Relaxed structures: TiTa2Nb3C3

In TiTa2Nb3C3, one Ti atom in 4 was replaced by Zr or Hf. All runs used one cell of 36 atoms, in which the atoms and the lattice relaxed.

TiTa2Nb3C3 (R3), relaxed in r2SCAN+D3(BJ)+SOC:
{"group": "R3", "cell": {"a": 5.361, "c": 14.798}, "sites": [["C", "9b", 0.0002, 0.3338, 0.6679], ["Nb", "9b", 0, 0.6687, 0.2486], ["Ta", "3a", 0, 0, 0.0837], ["Ta", "3a", 0, 0, 0.751], ["Ti", "3a", 0, 0, 0.4156]]}

TiTa2Nb3C3 (R3), relaxed in HSE06:
{"group": "R3", "cell": {"a": 5.362, "c": 14.827}, "sites": [["C", "9b", 0.001, 0.3338, 0.001], ["Nb", "9b", 0.0003, 0.6683, 0.2493], ["Ta", "3a", 0, 0, 0.0834], ["Ta", "3a", 0, 0, 0.7508], ["Ti", "3a", 0, 0, 0.4149]]}

TiTa2Nb3C3 (R3), relaxed in HSEsol:
{"group": "R3", "cell": {"a": 5.333, "c": 14.749}, "sites": [["C", "9b", 0.0011, 0.334, 0.001], ["Nb", "9b", 0.0004, 0.6683, 0.2492], ["Ta", "3a", 0, 0, 0.0835], ["Ta", "3a", 0, 0, 0.7509], ["Ti", "3a", 0, 0, 0.4148]]}

Zr substituting for Ti in TiTa2Nb3C3 (R3), 1 in 4, relaxed in r2SCAN:
{"group": "R3", "cell": {"a": 10.809, "c": 14.919}, "sites": [["C", "9b", 0.0001, 0.3341, 0.3317], ["C", "9b", 0.0009, 0.8342, 0.9995], ["C", "9b", 0.1628, 0.6672, 0.3341], ["C", "9b", 0.1664, 0.166, 0.3316], ["Nb", "9b", 0.0003, 0.1671, 0.0845], ["Nb", "9b", 0.0005, 0.1658, 0.7513], ["Nb", "9b", 0.0038, 0.6689, 0.0854], ["Nb", "9b", 0.1641, 0.4965, 0.082], ["Ta", "3a", 0, 0, 0.2488], ["Ta", "3a", 0, 0, 0.9172], ["Ta", "9b", 0.0021, 0.5009, 0.917], ["Ta", "9b", 0.1676, 0.8313, 0.5835], ["Ti", "9b", 0.0006, 0.5005, 0.5848], ["Zr", "3a", 0, 0, 0.5781]]}

Zr substituting for Ti in TiTa2Nb3C3 (R3), 1 in 4, relaxed in PBEsol:
{"group": "R3", "cell": {"a": 10.733, "c": 14.821}, "sites": [["C", "9b", 0.0008, 0.3335, 0.6652], ["C", "9b", 0.0013, 0.8343, 0.9998], ["C", "9b", 0.1632, 0.6672, 0.334], ["C", "9b", 0.1667, 0.166, 0.3318], ["Nb", "9b", 0, 0.167, 0.0844], ["Nb", "9b", 0.0005, 0.1659, 0.7511], ["Nb", "9b", 0.0039, 0.6689, 0.0851], ["Nb", "9b", 0.1641, 0.4967, 0.0818], ["Ta", "3a", 0, 0, 0.2489], ["Ta", "3a", 0, 0, 0.9172], ["Ta", "9b", 0.0022, 0.5009, 0.9169], ["Ta", "9b", 0.1676, 0.8313, 0.5834], ["Ti", "9b", 0.0006, 0.5005, 0.5851], ["Zr", "3a", 0, 0, 0.5781]]}

Zr substituting for Ti in TiTa2Nb3C3 (R3), 1 in 4, relaxed in r2SCAN+D3(BJ)+SOC:
{"group": "R3", "cell": {"a": 10.762, "c": 14.852}, "sites": [["C", "9b", 0.0007, 0.3334, 0.665], ["C", "9b", 0.001, 0.8343, 0.9995], ["C", "9b", 0.1629, 0.6672, 0.334], ["C", "9b", 0.1665, 0.166, 0.3315], ["Nb", "9b", 0.0001, 0.167, 0.0848], ["Nb", "9b", 0.0006, 0.1659, 0.7516], ["Nb", "9b", 0.0037, 0.6688, 0.0856], ["Nb", "9b", 0.1641, 0.4966, 0.0822], ["Ta", "3a", 0, 0, 0.2486], ["Ta", "3a", 0, 0, 0.917], ["Ta", "9b", 0.0021, 0.5009, 0.9167], ["Ta", "9b", 0.1676, 0.8313, 0.5832], ["Ti", "9b", 0.0006, 0.5004, 0.5846], ["Zr", "3a", 0, 0, 0.578]]}

Zr substituting for Ti in TiTa2Nb3C3 (R3), 1 in 4, relaxed in HSE06:
{"group": "R3", "cell": {"a": 10.765, "c": 14.881}, "sites": [["C", "9b", 0.0008, 0.3337, 0.6652], ["C", "9b", 0.0013, 0.8343, 0.9997], ["C", "9b", 0.1631, 0.6672, 0.3344], ["C", "9b", 0.1668, 0.166, 0.3318], ["Nb", "9b", 0.0007, 0.1662, 0.7508], ["Nb", "9b", 0.0034, 0.6688, 0.0852], ["Nb", "9b", 0.1643, 0.4969, 0.0815], ["Nb", "9b", 0.1664, 0.4996, 0.7507], ["Ta", "3a", 0, 0, 0.2485], ["Ta", "3a", 0, 0, 0.9171], ["Ta", "9b", 0.002, 0.5009, 0.9172], ["Ta", "9b", 0.1673, 0.8312, 0.5835], ["Ti", "9b", 0.0005, 0.5004, 0.5852], ["Zr", "3a", 0, 0, 0.5786]]}

Zr substituting for Ti in TiTa2Nb3C3 (R3), 1 in 4, relaxed in HSEsol:
{"group": "R3", "cell": {"a": 10.705, "c": 14.803}, "sites": [["C", "9b", 0.0008, 0.3338, 0.6652], ["C", "9b", 0.0015, 0.8343, 0.9997], ["C", "9b", 0.1631, 0.6672, 0.3344], ["C", "9b", 0.1669, 0.166, 0.3318], ["Nb", "9b", 0.0008, 0.1663, 0.7508], ["Nb", "9b", 0.0035, 0.6688, 0.0853], ["Nb", "9b", 0.1642, 0.4969, 0.0816], ["Nb", "9b", 0.1664, 0.4995, 0.7508], ["Ta", "3a", 0, 0, 0.2485], ["Ta", "3a", 0, 0, 0.917], ["Ta", "9b", 0.002, 0.5009, 0.9171], ["Ta", "9b", 0.1673, 0.8312, 0.5834], ["Ti", "9b", 0.0006, 0.5005, 0.5853], ["Zr", "3a", 0, 0, 0.5784]]}

Hf substituting for Ti in TiTa2Nb3C3 (R3), 1 in 4, relaxed in r2SCAN:
{"group": "R3", "cell": {"a": 10.801, "c": 14.91}, "sites": [["C", "9b", 0, 0.334, 0.3318], ["C", "9b", 0.0007, 0.8341, 0.9993], ["C", "9b", 0.1637, 0.6672, 0.3337], ["C", "9b", 0.1665, 0.1662, 0.3317], ["Hf", "3a", 0, 0, 0.5791], ["Nb", "9b", 0.0004, 0.1672, 0.0845], ["Nb", "9b", 0.0005, 0.1659, 0.7514], ["Nb", "9b", 0.0029, 0.6686, 0.085], ["Nb", "9b", 0.1648, 0.4972, 0.0826], ["Ta", "3a", 0, 0, 0.2489], ["Ta", "3a", 0, 0, 0.9171], ["Ta", "9b", 0.0016, 0.5005, 0.917], ["Ta", "9b", 0.1674, 0.8319, 0.5832], ["Ti", "9b", 0.0004, 0.5003, 0.5848]]}

Hf substituting for Ti in TiTa2Nb3C3 (R3), 1 in 4, relaxed in PBEsol:
{"group": "R3", "cell": {"a": 10.727, "c": 14.813}, "sites": [["C", "9b", 0.0007, 0.3335, 0.6653], ["C", "9b", 0.0012, 0.8342, 0.9996], ["C", "9b", 0.164, 0.6672, 0.3338], ["C", "9b", 0.1668, 0.1662, 0.3319], ["Hf", "3a", 0, 0, 0.579], ["Nb", "9b", 0.0001, 0.167, 0.0843], ["Nb", "9b", 0.0005, 0.166, 0.7512], ["Nb", "9b", 0.0031, 0.6686, 0.0848], ["Nb", "9b", 0.1648, 0.4974, 0.0824], ["Ta", "3a", 0, 0, 0.249], ["Ta", "3a", 0, 0, 0.9171], ["Ta", "9b", 0.0016, 0.5005, 0.9168], ["Ta", "9b", 0.1673, 0.8318, 0.5832], ["Ti", "9b", 0.0005, 0.5003, 0.5851]]}

Hf substituting for Ti in TiTa2Nb3C3 (R3), 1 in 4, relaxed in r2SCAN+D3(BJ)+SOC:
{"group": "R3", "cell": {"a": 10.754, "c": 14.842}, "sites": [["C", "9b", 0.0006, 0.3334, 0.6651], ["C", "9b", 0.0009, 0.8342, 0.9993], ["C", "9b", 0.1638, 0.6672, 0.3336], ["C", "9b", 0.1666, 0.1662, 0.3317], ["Hf", "3a", 0, 0, 0.579], ["Nb", "9b", 0.0002, 0.1671, 0.0848], ["Nb", "9b", 0.0006, 0.166, 0.7517], ["Nb", "9b", 0.0028, 0.6685, 0.0853], ["Nb", "9b", 0.1648, 0.4973, 0.0829], ["Ta", "3a", 0, 0, 0.2487], ["Ta", "3a", 0, 0, 0.9169], ["Ta", "9b", 0.0016, 0.5005, 0.9167], ["Ta", "9b", 0.1673, 0.8319, 0.5829], ["Ti", "9b", 0.0004, 0.5003, 0.5845]]}

Hf substituting for Ti in TiTa2Nb3C3 (R3), 1 in 4, relaxed in HSE06:
{"group": "R3", "cell": {"a": 10.759, "c": 14.873}, "sites": [["C", "9b", 0.0007, 0.3337, 0.6653], ["C", "9b", 0.0012, 0.8342, 0.9996], ["C", "9b", 0.1637, 0.6672, 0.3342], ["C", "9b", 0.1669, 0.1662, 0.3319], ["Hf", "3a", 0, 0, 0.579], ["Nb", "9b", 0.0007, 0.1663, 0.7509], ["Nb", "9b", 0.0027, 0.6686, 0.0849], ["Nb", "9b", 0.1648, 0.4974, 0.0821], ["Nb", "9b", 0.1663, 0.4996, 0.7507], ["Ta", "3a", 0, 0, 0.2487], ["Ta", "3a", 0, 0, 0.9171], ["Ta", "9b", 0.0016, 0.5005, 0.9171], ["Ta", "9b", 0.1672, 0.8317, 0.5833], ["Ti", "9b", 0.0004, 0.5003, 0.5852]]}

Hf substituting for Ti in TiTa2Nb3C3 (R3), 1 in 4, relaxed in HSEsol:
{"group": "R3", "cell": {"a": 10.7, "c": 14.795}, "sites": [["C", "9b", 0.0007, 0.3338, 0.6653], ["C", "9b", 0.0014, 0.8342, 0.9996], ["C", "9b", 0.1638, 0.6672, 0.3341], ["C", "9b", 0.167, 0.1662, 0.3319], ["Hf", "3a", 0, 0, 0.5789], ["Nb", "9b", 0.0008, 0.1663, 0.751], ["Nb", "9b", 0.0028, 0.6686, 0.085], ["Nb", "9b", 0.1648, 0.4975, 0.0821], ["Nb", "9b", 0.1664, 0.4995, 0.7508], ["Ta", "3a", 0, 0, 0.2486], ["Ta", "3a", 0, 0, 0.917], ["Ta", "9b", 0.0016, 0.5005, 0.917], ["Ta", "9b", 0.1672, 0.8317, 0.5832], ["Ti", "9b", 0.0004, 0.5003, 0.5853]]}
